Al7GaTe4Se4 (R3m)

This crystal was built from In2TeSe (R3m; itself made from InSe by substitution) by replacing In by Al, then replacing 12.5% of the Al by Ga in an ordered pattern.

We optimised the atoms and lattice with plane-wave PBE+D3(BJ) in GPAW, keeping the symmetry. For comparison we relaxed it with the machine-learned potential PET-OMat-S+D3(BJ).

Computing times, on virtual CPUs of a shared server
Method | k-points | One run
PBE+D3(BJ) (GPAW) | 4×4×4 | 2.6 min on 2 CPUs
PET-OMat-S+D3(BJ) | n/a | under 1 s on 1 CPU
One run is the wall time to compute the 16-atom cell from scratch, at fixed geometry with those k-points, plus any analysis of its bands, orbitals and charges, which differs between methods.

Spin-orbit coupling is left out of the properties listed below, though the crystal holds Te.

The crystal is trigonal (R3m). Its primitive cell in POSCAR format:
Al7GaTe4Se4
1.0
3.9064 6.7661 0
-3.9064 6.7661 0
0 4.5108 8.2658
Se Ga Al Te
4 1 7 4
Direct
0.8208 0.8208 0.5371
0.8208 0.3213 0.5371
0.3213 0.8208 0.5371
0.3215 0.3215 0.5355
0.6055 0.6055 0.6834
0.6123 0.1107 0.6662
0.1107 0.6123 0.6662
0.1107 0.1107 0.6662
0.5046 0.5046 0.9861
0.5055 0.0098 0.9749
0.0098 0.5055 0.9749
0.0098 0.0098 0.9749
0.6211 0.1164 0.1413
0.6211 0.6211 0.1413
0.1187 0.1187 0.144
0.1164 0.6211 0.1413

Property | PBE+D3(BJ) | PET-OMat-S+D3(BJ)
Band gap (eV) | 0.59 | n/a
Formation energy (eV/atom) | −0.432 | −0.430
Volume per atom (Å³) | 27.31 | 27.36
Bulk modulus (GPa) | n/a | 27
Harmonic-mean electron mass (m_e) | 0.274 | n/a

In PBE+D3(BJ) the gap is direct in this ordered cell; the valence edge is mainly Se p and Te p.

At 0 K, PET-OMat-S+D3(BJ) finds no imaginary vibration in a supercell of 64 atoms. Its PBE+D3(BJ) energy of mixing from Al2TeSe and Ga2TeSe in the R3m structure is +3 meV/atom.